Relaxed structures from a DFT study of Pt on Si's site in SiO2 (P3221)

They can include metastable forms and reference structures, such as a clean host or a free molecule. Learned potentials proposed many of the starting structures, and made any amorphous part.

A periodic cell (O48PtSi23, charge -3, atomic moments summing to 0.9 μB), relaxed in r2SCAN:
72
Lattice="-4.9196 -8.521 0 -9.8392 0 0 0 0 -10.8317" pbc="T T T"
Si -10.93 -1.983 -10.825
Si -8.599 -6.315 -10.734
Si -6.161 -1.63 -10.5
O -11.946 -6.184 -10.25
O -7.118 -6.026 -10.15
O -9.495 -1.763 -10.17
O -4.524 -1.667 -10.221
O -4.646 -6.682 -9.706
O -2.124 -2.494 -9.694
O -9.516 -6.853 -9.557
O -7.15 -2.512 -9.526
O -6.308 -0.168 -9.371
Si -3.579 -2.207 -9.055
Si -11.101 -6.944 -9.003
Si -6.07 -6.462 -9
Si -8.64 -2.384 -8.875
O -9.211 -3.916 -8.647
O -4.136 -3.578 -8.412
O -6.525 -7.86 -8.338
O -10.943 -5.669 -7.888
O -6.017 -5.307 -7.874
O -3.463 -1.114 -7.87
Pt -12.502 -8.279 -7.804
O -8.876 -1.633 -7.521
Si -10.051 -4.458 -7.377
Si -5.088 -4.144 -7.228
Si -2.495 -0.029 -7.184
O -11.017 -3.346 -6.671
O -6.008 -2.981 -6.624
O -13.76 -7.362 -6.485
O -8.276 -7.412 -6.452
O -9.016 -4.92 -6.188
O -4.169 -4.744 -6.051
O -1.618 -0.773 -6.067
O -6.415 -0.353 -6.042
Si -3.688 -6.194 -5.464
Si -11 -2.218 -5.52
Si -6.073 -1.784 -5.507
Si -8.487 -6.214 -5.404
O -12.017 -5.93 -4.898
O -9.599 -2.066 -4.778
O -4.594 -1.741 -4.8
O -7.1 -5.855 -4.653
O -9.546 -6.686 -4.28
O -2.211 -2.659 -4.346
O -7.037 -2.38 -4.304
O -4.59 -6.441 -4.112
Si -11.04 -6.42 -3.727
Si -8.493 -2.264 -3.651
Si -3.604 -2.235 -3.648
Si -6.051 -6.272 -3.483
O -11.601 -7.748 -3.027
O -6.513 -7.683 -2.849
O -8.847 -3.619 -2.827
O -4.201 -3.461 -2.804
O -10.917 -5.255 -2.599
O -8.587 -1.006 -2.634
O -3.369 -1.031 -2.595
O -6.063 -5.173 -2.303
Si -12.536 -8.452 -1.914
Si -7.458 -8.449 -1.792
Si -9.941 -4.243 -1.81
Si -5.117 -4.045 -1.59
O -13.49 -7.346 -1.214
O -10.866 -3.072 -1.194
O -8.474 -7.417 -1.096
O -6.645 -0.644 -0.891
O -5.999 -2.986 -0.822
O -9.163 -4.986 -0.622
O -4.056 -4.815 -0.612
O -1.622 -0.6 -0.644
Si -13.429 -6.244 -0.019

A periodic cell (O48PtSi23, charge -3, atomic moments summing to 0.9 μB), relaxed in r2SCAN:
72
Lattice="-4.9196 -8.521 0 -9.8392 0 0 0 0 -10.8317" pbc="T T T"
Si -13.396 -6.255 -10.775
Si -8.51 -6.259 -10.768
Si -6.074 -2.092 -10.693
O -9.467 -2.12 -10.34
O -11.942 -6.149 -10.121
O -7.137 -5.797 -10.06
O -4.584 -1.798 -10.143
O -2.143 -2.651 -9.773
O -4.681 -6.358 -9.656
O -9.497 -6.768 -9.623
O -7.054 -2.563 -9.518
Si -8.572 -2.298 -8.972
Si -3.525 -2.277 -9.02
Si -10.971 -6.71 -8.909
Si -6.073 -6.233 -8.897
O -11.289 -8.13 -8.338
O -6.516 -7.683 -8.35
O -9.03 -3.726 -8.322
O -4.06 -3.568 -8.235
O -8.829 -1.077 -8.018
O -3.302 -1.08 -7.976
O -10.908 -5.478 -7.829
O -6.095 -5.105 -7.746
Si -7.387 -8.446 -7.241
Si -9.994 -4.334 -7.186
Si -5.107 -4.007 -7.049
O -3.958 -6.818 -6.937
O -8.378 -7.379 -6.559
O -10.93 -3.167 -6.558
O -5.976 -2.773 -6.559
Pt -7.608 -0.211 -6.63
O -1.576 -0.608 -6.081
O -9.081 -4.925 -5.983
O -4.285 -4.554 -5.767
Si -3.723 -6.094 -5.57
Si -8.514 -6.302 -5.361
Si -10.986 -2.019 -5.424
Si -6.187 -1.536 -5.416
O -11.293 -8.345 -5.025
O -12.069 -5.982 -4.919
O -4.606 -1.597 -4.839
O -7.064 -6.012 -4.712
O -9.565 -1.826 -4.708
O -4.58 -6.731 -4.285
O -2.206 -2.45 -4.286
O -9.464 -6.87 -4.214
O -7.025 -2.344 -4.197
Si -11.099 -6.859 -3.922
Si -3.678 -2.159 -3.682
Si -6.004 -6.52 -3.605
Si -8.497 -2.271 -3.578
O -8.95 -3.699 -2.976
O -4.24 -3.495 -2.978
O -6.509 -7.908 -2.942
O -10.916 -5.493 -2.803
O -11.59 -7.816 -2.681
O -3.528 -1.077 -2.473
O -5.93 -5.427 -2.409
O -8.549 -1.169 -2.385
Si -10.031 -4.457 -2.013
Si -4.984 -4.274 -1.793
Si -2.5 -0.052 -1.785
Si -7.608 -0.066 -1.667
O -10.976 -3.323 -1.311
O -8.235 -7.463 -0.978
O -5.942 -3.285 -0.954
O -13.513 -7.557 -0.902
O -9.138 -5.058 -0.793
O -3.861 -4.928 -0.831
O -1.552 -0.818 -0.731
O -6.638 -0.783 -0.593
Si -10.939 -2.241 -0.117

A periodic cell (O108PtSi53, charge -3, atomic moments summing to 0.9 μB), relaxed in r2SCAN:
162
Lattice="7.3794 -4.2605 -10.8317 0 8.521 -10.8317 7.3794 4.2605 10.8317" pbc="T T T"
O 6.784 4.987 -17.674
Pt 8.6 4.465 -17.362
Si 8.649 6.343 -16.164
O 7.57 2.262 -15.488
O 7.702 6.14 -14.816
Si 11.146 6.244 -14.458
Si 8.687 1.959 -14.388
Si 6.207 6.344 -14.267
O 10.663 4.862 -13.781
O 8.29 0.588 -13.63
O 5.599 5.033 -13.572
O 8.734 3.159 -13.288
O 11.262 7.352 -13.279
O 6.244 7.497 -13.13
Si 7.211 -0.026 -12.598
Si 9.699 4.273 -12.634
Si 4.67 4.442 -12.374
O 6.263 1.131 -11.981
O 8.858 5.463 -11.952
O 3.809 5.515 -11.579
O 3.222 7.925 -11.572
O 10.603 3.611 -11.466
O 13.111 7.891 -11.467
O 8.075 -0.7 -11.414
O 5.707 3.668 -11.372
O 8.212 7.945 -11.412
Si 6.181 2.248 -10.809
Si 11.116 2.231 -10.824
Si 8.743 6.558 -10.767
Si 3.674 6.888 -10.404
O 7.644 2.415 -10.155
O 5.272 6.86 -10.055
O 10.148 6.859 -10.044
O 12.579 5.927 -9.767
O 7.653 -2.592 -9.685
O 5.156 1.745 -9.664
O 10.113 1.733 -9.662
O 7.701 5.966 -9.681
O 2.661 6.087 -9.406
O 3.523 8.546 -9.153
Si 6.167 -2.274 -9.137
Si 3.705 1.983 -9.01
Si 8.665 1.974 -8.989
Si 6.261 6.209 -8.989
Si 11.241 6.322 -8.952
Si 1.132 6.156 -8.857
O 12.77 9.179 -8.72
O 8.12 9.133 -8.469
O 5.691 4.822 -8.389
O 10.651 4.916 -8.376
O 8.215 0.611 -8.276
O 6.235 -1.087 -8.033
O 3.762 3.136 -7.875
O 8.736 3.175 -7.907
O 11.535 7.346 -7.783
O 6.469 7.203 -7.736
O 0.846 6.916 -7.522
Si 7.21 -0.106 -7.218
Si 9.767 4.223 -7.231
Si 4.714 4.275 -7.218
Si 7.334 8.448 -7.23
Si 12.574 8.562 -7.146
O 11.132 0.811 -6.604
O 6.274 1.055 -6.571
O 3.831 5.447 -6.572
O 6.338 9.5 -6.544
O 11.486 9.669 -6.542
O 13.518 5.146 -6.426
O 8.928 5.333 -6.423
O 10.724 3.407 -6.223
O 8.082 -0.815 -6.073
O 0.791 3.572 -6.131
O 5.657 3.577 -6.089
O 8.398 7.919 -6.135
O 3.3 -0.664 -6.015
O 3.014 8.029 -5.997
O 12.812 7.637 -5.764
Si 11.171 2.027 -5.529
Si 3.623 6.655 -5.483
Si 3.876 -2.049 -5.386
Si 1.332 2.241 -5.424
Si 6.207 2.204 -5.445
Si 8.776 6.548 -5.369
Si 13.477 6.296 -5.27
O 12.626 2.274 -4.869
O 7.675 2.432 -4.808
O 2.787 2.544 -4.792
O 5.12 6.892 -4.849
O 10.119 -1.73 -4.729
O 5.242 -1.669 -4.624
O 10.141 6.828 -4.582
O 5.221 1.731 -4.256
O 10.153 1.702 -4.316
O 2.742 6.019 -4.254
O 7.596 6.123 -4.345
O 10.175 10.211 -4.283
O 5.23 10.252 -4.261
O 12.545 5.84 -4.008
Si 8.704 1.938 -3.662
Si 6.124 6.351 -3.721
Si 3.765 1.998 -3.621
Si 13.623 1.965 -3.638
Si 8.719 10.449 -3.646
Si 11.136 6.342 -3.406
O 5.608 4.952 -3.09
O 8.249 0.549 -2.986
O 3.169 0.633 -3.028
O 8.21 9.07 -2.969
O 13.137 0.608 -2.925
O 10.496 4.989 -2.805
O 13.654 3.167 -2.552
O 8.742 3.077 -2.515
O 6.226 7.417 -2.508
O 8.727 11.606 -2.524
O 3.884 3.091 -2.436
O 11.2 7.497 -2.277
Si 2.258 -0.022 -1.858
Si 4.785 4.3 -1.862
Si 7.306 0.045 -1.769
Si 12.177 -0.024 -1.791
Si 9.572 4.227 -1.752
Si 7.215 8.494 -1.826
O 1.282 1.111 -1.24
O 11.205 1.112 -1.182
O 6.491 1.32 -1.24
O 3.815 5.386 -1.168
O 6.329 9.688 -1.223
O 8.559 5.27 -1.064
O 5.822 3.77 -0.74
O 10.523 3.592 -0.625
O 8.054 7.787 -0.641
Si 6.332 2.397 -0.054
Si 1.281 2.164 -0.003
Si 11.155 2.241 -0.02
Si 6.253 10.759 -0.007
Si 8.556 6.431 0.064
O 12.645 2.597 0.468
O 2.758 2.362 0.597
O 7.769 2.626 0.654
O 5.185 6.717 0.675
O 10.036 6.658 0.663
O 7.691 10.968 0.656
O 5.311 1.849 1.027
O 10.183 1.738 1.169
O 7.591 5.929 1.259
Si 3.808 1.58 1.61
Si 8.728 1.996 1.796
Si 6.105 6.111 1.863
O 5.499 4.684 2.331
O 7.903 8.895 2.289
O 10.622 4.853 2.494
O 3.847 2.631 2.932
O 8.803 3.036 3.031
O 6.165 7.139 3.108
Si 4.651 3.919 3.499
Si 7.104 8.385 3.605
Si 9.732 4.191 3.666
O 8.781 5.317 4.314
O 5.721 3.475 4.639
Si 6.238 2.149 5.386
O 7.7 2.403 6.018
O 7.728 6.019 6.599

A periodic cell (O48PtSi23, charge -1, atomic moments summing to 0.9 μB), relaxed in r2SCAN:
72
Lattice="-4.9196 -8.521 0 -9.8392 0 0 0 0 -10.8317" pbc="T T T"
Si -8.575 -6.316 -10.795
Si -10.943 -1.98 -10.76
O -12.009 -5.772 -10.283
O -4.665 -1.84 -10.267
O -9.509 -1.784 -10.053
O -7.213 -5.989 -10.009
O -9.7 -6.968 -9.837
O -7.103 -2.734 -9.816
O -4.683 -6.523 -9.68
O -2.178 -2.463 -9.661
Si -11.152 -6.614 -9.178
Si -3.652 -2.22 -9.067
O -12.045 -7.942 -8.963
Si -8.494 -2.547 -9.015
Si -6.085 -6.356 -8.92
O -9.164 -3.976 -8.621
O -6.514 -7.767 -8.267
O -4.134 -3.551 -8.305
O -3.573 -1.003 -8.011
O -10.858 -5.713 -7.869
O -6.024 -5.23 -7.754
O -8.244 -1.868 -7.61
Si -10.002 -4.467 -7.326
Pt -12.754 -8.504 -7.228
Si -7.501 -8.518 -7.239
Si -5.109 -4.051 -7.111
O -13.119 -6.607 -6.847
O -10.934 -3.3 -6.687
O -5.994 -2.821 -6.574
O -8.475 -7.494 -6.473
O -1.608 -0.762 -6.211
O -9.036 -4.955 -6.119
O -4.276 -4.539 -5.812
Si -11.013 -2.16 -5.536
O -7.137 -0.561 -5.495
Si -8.579 -6.31 -5.383
Si -3.582 -5.963 -5.435
Si -6.261 -1.899 -5.272
O -9.622 -1.971 -4.758
O -7.125 -6.083 -4.742
O -12.059 -5.768 -4.588
O -4.795 -1.557 -4.639
O -2.31 -2.525 -4.455
O -4.608 -6.772 -4.444
O -9.626 -6.718 -4.223
O -7.112 -2.719 -4.147
Si -6.014 -6.572 -3.686
Si -3.673 -2.195 -3.671
Si -8.583 -2.349 -3.585
Si -11.066 -6.464 -3.536
O -4.163 -3.599 -3.057
O -6.455 -7.965 -2.997
O -11.606 -7.853 -2.931
O -9.091 -3.704 -2.878
O -5.939 -5.462 -2.519
O -3.412 -1.156 -2.453
O -8.543 -1.137 -2.499
O -10.954 -5.44 -2.294
Si -5.082 -4.247 -1.914
Si -7.616 -0.007 -1.8
Si -2.484 -0.005 -1.811
Si -10.013 -4.287 -1.7
O -6.056 -3.129 -1.305
O -8.307 -7.341 -1.193
O -13.432 -7.387 -1.083
O -10.901 -3.092 -1.097
O -4.138 -4.813 -0.745
O -6.665 -0.692 -0.694
O -9.071 -4.906 -0.559
O -1.577 -0.592 -0.605
Si -6.13 -2.079 -0.08
Si -3.635 -6.159 -0.017

A periodic cell (O48PtSi23, charge +1, atomic moments summing to 0.9 μB), relaxed in r2SCAN:
72
Lattice="-4.9196 -8.521 0 -9.8392 0 0 0 0 -10.8317" pbc="T T T"
Si -13.446 -6.31 -10.798
Si -6.067 -1.973 -10.776
O -9.533 -1.906 -10.407
O -6.971 -5.965 -10.314
O -11.966 -6.178 -10.151
O -4.61 -1.729 -10.143
O -9.381 -6.574 -9.671
O -2.145 -2.519 -9.693
O -4.587 -6.763 -9.596
O -7.085 -2.344 -9.539
Si -10.839 -6.454 -9.057
Si -6.087 -6.487 -9.055
Si -8.64 -2.267 -9.137
Si -3.588 -2.264 -9.008
O -10.974 -7.991 -8.38
O -6.653 -7.855 -8.42
O -4.107 -3.658 -8.382
O -9.088 -3.568 -8.328
O -8.936 -0.917 -8.159
O -10.93 -5.388 -7.861
O -6.084 -5.334 -7.916
O -3.513 -1.162 -7.833
Pt -7.476 -0.081 -7.35
Si -7.526 -8.499 -7.22
Si -5.079 -4.267 -7.248
Si -10.023 -4.23 -7.172
O -8.459 -7.346 -6.586
O -5.951 -3.065 -6.583
O -10.99 -3.115 -6.539
O -13.729 -7.665 -6.349
O -4.169 -5.005 -6.127
O -9.071 -4.859 -6.036
O -1.682 -0.588 -6.039
O -6.323 -0.467 -5.868
Si -3.671 -6.328 -5.363
Si -8.524 -6.245 -5.407
Si -5.96 -2.016 -5.359
Si -1.152 -1.966 -5.393
O -11.987 -6.152 -4.885
O -9.484 -1.735 -4.854
O -7.07 -5.983 -4.754
O -4.501 -1.841 -4.746
O -9.52 -6.782 -4.254
O -7.046 -2.471 -4.267
O -2.071 -2.471 -4.155
O -4.615 -6.7 -4.123
Si -10.998 -6.568 -3.655
Si -8.527 -2.248 -3.654
Si -6.112 -6.487 -3.553
Si -3.547 -2.297 -3.525
O -9.094 -3.633 -3.062
O -11.527 -7.92 -2.963
O -6.632 -7.895 -2.974
O -4.123 -3.659 -2.886
O -10.969 -5.404 -2.534
O -8.473 -1.162 -2.462
O -6.042 -5.387 -2.372
O -3.575 -1.148 -2.396
Si -10.038 -4.248 -1.906
Si -7.56 -8.503 -1.802
Si -7.547 -0.018 -1.805
Si -5.066 -4.277 -1.72
O -11.037 -3.141 -1.275
O -8.486 -7.335 -1.192
O -13.415 -7.416 -1.14
O -6.013 -3.158 -1.035
O -9.06 -4.815 -0.738
O -4.098 -4.908 -0.586
O -6.606 -0.626 -0.637
O -1.706 -0.607 -0.64
Si -8.45 -6.158 -0.095
Si -1.222 -2.04 -0.097

A periodic cell (O48PtSi23, charge +1, atomic moments summing to 0.9 μB), relaxed in r2SCAN:
72
Lattice="-4.9196 -8.521 0 -9.8392 0 0 0 0 -10.8317" pbc="T T T"
Si -10.952 -1.97 -10.767
O -11.993 -5.913 -10.264
O -4.69 -1.772 -10.201
O -7.078 -6.003 -10.105
O -9.524 -1.761 -10.015
O -7.103 -2.812 -9.927
O -9.556 -6.857 -9.756
O -2.183 -2.45 -9.666
O -4.591 -6.668 -9.626
Si -11.004 -6.535 -9.165
Si -8.471 -2.594 -9.126
Si -6.045 -6.45 -8.953
Si -3.648 -2.218 -9.05
O -11.787 -8.009 -8.861
O -9.123 -3.94 -8.531
O -4.12 -3.598 -8.363
O -6.539 -7.842 -8.312
O -3.592 -1.059 -7.924
O -10.92 -5.656 -7.818
O -5.965 -5.333 -7.776
O -7.975 -1.814 -7.757
Pt -12.625 -8.511 -7.271
Si -10.001 -4.433 -7.252
Si -5.052 -4.147 -7.172
Si -2.592 -0.009 -7.22
O -13.326 -6.888 -6.659
O -10.908 -3.233 -6.671
O -5.967 -2.958 -6.569
O -8.462 -7.454 -6.491
O -9.042 -4.945 -6.066
O -1.621 -0.722 -6.147
O -4.136 -4.617 -5.914
O -6.901 -0.569 -5.668
Si -10.986 -2.114 -5.495
Si -8.522 -6.301 -5.363
Si -3.563 -5.979 -5.283
Si -6.111 -2.005 -5.292
O -7.052 -6.042 -4.758
O -9.537 -1.881 -4.826
O -11.937 -5.854 -4.664
O -4.669 -1.664 -4.668
O -2.188 -2.563 -4.355
O -9.526 -6.749 -4.177
O -4.562 -6.689 -4.246
O -7.092 -2.601 -4.17
Si -6.044 -6.539 -3.603
Si -8.581 -2.31 -3.595
Si -3.587 -2.277 -3.617
Si -10.976 -6.5 -3.521
O -4.091 -3.71 -3.06
O -6.508 -7.956 -2.999
O -11.573 -7.889 -2.961
O -9.095 -3.684 -2.943
O -8.538 -1.132 -2.485
O -6.001 -5.432 -2.431
O -3.411 -1.222 -2.404
O -10.917 -5.451 -2.298
Si -5.053 -4.254 -1.88
Si -12.526 -8.517 -1.812
Si -2.505 -0.027 -1.803
Si -9.973 -4.277 -1.729
O -5.942 -3.018 -1.375
O -8.351 -7.374 -1.193
O -13.435 -7.356 -1.149
O -10.855 -3.1 -1.081
O -4.165 -4.818 -0.653
O -8.996 -4.879 -0.595
O -6.699 -0.642 -0.635
O -1.562 -0.58 -0.609
Si -6.094 -2.041 -0.11
Si -8.479 -6.287 -0.007
Si -3.644 -6.2 -0.02

A periodic cell (O48PtSi23, charge +2), relaxed in HSE06:
72
Lattice="-4.9196 -8.521 0 -9.8392 0 0 0 0 -10.8317" pbc="T T T"
Si -6.079 -1.979 -10.816
O -7.005 -5.992 -10.276
O -9.553 -1.838 -10.309
O -12.002 -6.016 -10.219
O -4.633 -1.727 -10.171
O -9.447 -6.636 -9.706
O -2.16 -2.492 -9.68
O -4.579 -6.765 -9.614
O -7.07 -2.392 -9.563
Si -6.078 -6.509 -9.057
Si -10.892 -6.344 -9.146
Si -8.603 -2.312 -9.134
Si -3.612 -2.244 -9.032
O -11.257 -7.947 -8.58
O -6.62 -7.873 -8.4
O -4.125 -3.634 -8.401
O -9.081 -3.568 -8.294
O -8.802 -0.934 -8.088
O -10.926 -5.408 -7.859
O -6.056 -5.36 -7.917
O -3.559 -1.131 -7.866
Si -5.061 -4.283 -7.275
Pt -7.373 -0.105 -7.309
Si -7.525 -8.517 -7.229
Si -10.017 -4.254 -7.152
O -8.48 -7.395 -6.576
O -5.958 -3.109 -6.574
O -10.994 -3.159 -6.52
O -13.602 -7.658 -6.387
O -4.112 -5.003 -6.173
O -1.667 -0.63 -6.078
O -9.062 -4.897 -6.042
O -6.51 -0.58 -5.792
Si -13.455 -6.281 -5.359
Si -8.524 -6.28 -5.41
Si -1.154 -1.993 -5.395
Si -5.979 -2.152 -5.296
O -11.953 -6.131 -4.858
O -9.482 -1.772 -4.859
O -7.061 -6.019 -4.792
O -4.541 -1.822 -4.735
O -9.518 -6.798 -4.251
O -4.614 -6.73 -4.206
O -7.07 -2.552 -4.219
O -2.091 -2.464 -4.168
Si -10.971 -6.558 -3.616
Si -6.104 -6.503 -3.591
Si -8.555 -2.261 -3.625
Si -3.55 -2.275 -3.524
O -11.518 -7.917 -2.96
O -6.597 -7.901 -2.98
O -9.106 -3.631 -3.013
O -4.126 -3.646 -2.915
O -10.947 -5.41 -2.49
O -8.482 -1.132 -2.483
O -6.034 -5.377 -2.444
O -3.564 -1.13 -2.403
Si -10.032 -4.249 -1.853
Si -7.534 -8.496 -1.812
Si -5.095 -4.256 -1.77
Si -7.554 -0.002 -1.809
O -13.409 -7.383 -1.16
O -8.467 -7.33 -1.212
O -11.007 -3.133 -1.217
O -6.039 -3.126 -1.107
O -9.058 -4.816 -0.686
O -4.173 -4.883 -0.608
O -6.649 -0.62 -0.619
O -1.691 -0.594 -0.642
Si -8.461 -6.185 -0.092
Si -1.223 -2.013 -0.066
Si -3.646 -6.268 -0.007

A periodic cell (O48PtSi23, charge +1, net moment 1 μB), relaxed in HSE06:
72
Lattice="-4.9196 -8.521 0 -9.8392 0 0 0 0 -10.8317" pbc="T T T"
Si -3.629 -6.261 -10.826
Si -6.079 -1.983 -10.819
O -9.534 -1.889 -10.357
O -7.01 -5.996 -10.272
O -11.982 -5.983 -10.241
O -4.624 -1.74 -10.184
O -9.447 -6.68 -9.724
O -2.157 -2.498 -9.683
O -4.579 -6.717 -9.602
O -7.066 -2.444 -9.607
Si -10.909 -6.445 -9.157
Si -8.58 -2.232 -9.126
Si -6.076 -6.48 -9.043
Si -3.61 -2.245 -9.036
O -11.379 -8.012 -8.744
O -6.607 -7.846 -8.38
O -4.123 -3.622 -8.376
O -9.077 -3.512 -8.297
O -8.721 -0.835 -8.215
O -10.882 -5.454 -7.894
O -6.075 -5.319 -7.915
O -3.545 -1.117 -7.887
Si -7.51 -8.52 -7.227
Si -10.002 -4.266 -7.202
Si -5.075 -4.256 -7.248
Pt -7.331 -0.014 -7.228
O -8.465 -7.409 -6.558
O -5.951 -3.065 -6.557
O -11.003 -3.203 -6.534
O -13.638 -7.683 -6.265
O -4.151 -5.008 -6.151
O -9.049 -4.903 -6.077
O -1.671 -0.668 -6.083
O -6.48 -0.52 -5.692
Si -8.529 -6.276 -5.413
Si -10.989 -2.035 -5.413
Si -3.656 -6.298 -5.335
Si -5.987 -2.082 -5.287
O -9.486 -1.812 -4.864
O -11.984 -6.095 -4.846
O -7.076 -6.017 -4.771
O -4.527 -1.834 -4.72
O -9.538 -6.778 -4.26
O -7.058 -2.559 -4.206
O -2.083 -2.502 -4.178
O -4.616 -6.651 -4.112
Si -10.996 -6.544 -3.63
Si -6.121 -6.485 -3.559
Si -8.546 -2.267 -3.631
Si -3.54 -2.305 -3.529
O -11.534 -7.897 -2.954
O -6.598 -7.902 -2.975
O -9.099 -3.63 -2.998
O -4.125 -3.674 -2.921
O -10.952 -5.406 -2.496
O -8.493 -1.121 -2.502
O -6.093 -5.364 -2.404
O -3.536 -1.162 -2.402
Si -10.035 -4.256 -1.851
Si -7.523 -8.516 -1.808
Si -5.101 -4.262 -1.772
Si -7.562 -0.002 -1.811
O -8.454 -7.349 -1.212
O -11.031 -3.152 -1.227
O -13.416 -7.399 -1.132
O -6.022 -3.114 -1.127
O -9.063 -4.841 -0.695
O -6.633 -0.633 -0.654
O -4.17 -4.891 -0.622
O -1.677 -0.611 -0.642
Si -8.467 -6.204 -0.087
Si -1.206 -2.035 -0.067

A periodic cell (O48PtSi23, net moment 2 μB), relaxed in HSE06:
72
Lattice="-4.9196 -8.521 0 -9.8392 0 0 0 0 -10.8317" pbc="T T T"
Si -13.44 -6.288 -10.782
Si -6.099 -1.98 -10.771
O -9.533 -1.964 -10.429
O -7.006 -5.982 -10.29
O -11.959 -6.105 -10.174
O -4.629 -1.751 -10.166
O -9.41 -6.682 -9.719
O -2.167 -2.53 -9.72
O -4.594 -6.688 -9.579
O -7.105 -2.4 -9.572
Si -10.869 -6.582 -9.085
Si -8.636 -2.173 -9.118
Si -6.092 -6.449 -9.037
Si -3.602 -2.257 -9.033
O -11.163 -8.121 -8.611
O -6.61 -7.817 -8.371
O -4.105 -3.629 -8.357
O -9.108 -3.473 -8.289
O -8.861 -0.776 -8.295
O -10.846 -5.483 -7.897
O -6.111 -5.269 -7.93
O -3.498 -1.125 -7.899
Si -7.494 -8.52 -7.221
Si -10.004 -4.279 -7.213
Si -5.086 -4.241 -7.231
Pt -7.474 -0.006 -7.221
O -8.418 -7.395 -6.541
O -11.028 -3.247 -6.518
O -5.925 -3.036 -6.546
O -13.782 -7.745 -6.157
O -4.194 -5.05 -6.153
O -9.028 -4.891 -6.084
O -1.688 -0.701 -6.071
O -6.249 -0.403 -5.823
Si -8.522 -6.263 -5.408
Si -11.008 -2.07 -5.408
Si -5.949 -1.941 -5.354
Si -3.717 -6.352 -5.329
O -12.025 -6.126 -4.875
O -9.508 -1.836 -4.867
O -7.086 -5.991 -4.721
O -4.488 -1.842 -4.721
O -9.548 -6.768 -4.274
O -7.036 -2.423 -4.264
O -2.082 -2.538 -4.155
O -4.613 -6.563 -4.017
Si -11.02 -6.539 -3.673
Si -8.518 -2.233 -3.66
Si -6.128 -6.455 -3.51
Si -3.545 -2.322 -3.519
O -6.595 -7.895 -2.964
O -9.027 -3.607 -2.996
O -11.536 -7.865 -2.931
O -4.153 -3.665 -2.88
O -10.949 -5.361 -2.577
O -8.506 -1.091 -2.521
O -3.526 -1.168 -2.397
O -6.12 -5.362 -2.325
Si -10.019 -4.244 -1.897
Si -12.483 -8.519 -1.805
Si -7.521 -8.52 -1.804
Si -5.094 -4.274 -1.714
O -11.046 -3.155 -1.288
O -8.45 -7.352 -1.214
O -13.427 -7.425 -1.094
O -6.023 -3.151 -1.042
O -9.085 -4.858 -0.729
O -6.622 -0.653 -0.675
O -4.109 -4.911 -0.609
O -1.678 -0.623 -0.641
Si -8.47 -6.2 -0.092
Si -1.211 -2.065 -0.101

A periodic cell (O48PtSi23, charge -1, net moment 1 μB), relaxed in HSE06:
72
Lattice="-4.9196 -8.521 0 -9.8392 0 0 0 0 -10.8317" pbc="T T T"
Si -13.429 -6.292 -10.751
Si -6.11 -1.994 -10.762
O -9.532 -2.101 -10.502
O -7.037 -5.971 -10.285
O -4.636 -1.752 -10.165
O -11.951 -6.122 -10.147
O -9.422 -6.731 -9.722
O -2.182 -2.545 -9.738
O -4.617 -6.594 -9.557
O -7.124 -2.428 -9.591
Si -8.655 -2.086 -9.145
Si -10.877 -6.65 -9.045
Si -6.116 -6.399 -9.021
Si -3.607 -2.255 -9.035
O -11.167 -8.159 -8.572
O -8.866 -0.62 -8.565
O -6.609 -7.773 -8.351
O -4.113 -3.614 -8.341
O -9.119 -3.362 -8.237
O -10.795 -5.477 -7.919
O -6.165 -5.204 -7.932
O -3.468 -1.111 -7.918
Si -7.476 -8.516 -7.215
Si -9.988 -4.261 -7.225
Si -5.102 -4.22 -7.211
Pt -7.52 -0.114 -7.198
O -8.393 -7.403 -6.516
O -11.053 -3.287 -6.494
O -5.894 -3.003 -6.506
O -4.219 -5.109 -6.194
O -13.799 -7.82 -6.1
O -9.007 -4.887 -6.097
O -1.674 -0.726 -6.079
O -6.186 -0.322 -5.757
Si -3.73 -6.41 -5.358
Si -8.522 -6.256 -5.404
Si -11.001 -2.094 -5.407
Si -5.933 -1.849 -5.346
O -12.045 -6.119 -4.893
O -9.496 -1.881 -4.878
O -7.093 -5.984 -4.701
O -4.457 -1.846 -4.711
O -9.55 -6.748 -4.27
O -7.006 -2.402 -4.244
O -2.061 -2.536 -4.135
O -4.61 -6.527 -4.011
Si -11.04 -6.538 -3.705
Si -8.495 -2.229 -3.664
Si -6.12 -6.451 -3.503
Si -3.533 -2.329 -3.511
O -6.579 -7.899 -2.962
O -9.007 -3.589 -2.967
O -11.55 -7.833 -2.907
O -4.146 -3.672 -2.877
O -10.96 -5.343 -2.624
O -8.523 -1.063 -2.545
O -3.507 -1.18 -2.382
O -6.117 -5.372 -2.304
Si -10.036 -4.247 -1.913
Si -12.494 -8.517 -1.799
Si -2.581 -0.009 -1.799
Si -5.076 -4.287 -1.709
O -11.099 -3.176 -1.327
O -8.435 -7.366 -1.214
O -13.44 -7.453 -1.044
O -6.001 -3.171 -1.028
O -9.132 -4.895 -0.741
O -6.617 -0.682 -0.704
O -4.069 -4.926 -0.629
O -1.656 -0.638 -0.64
Si -8.499 -6.218 -0.086
Si -1.217 -2.103 -0.122
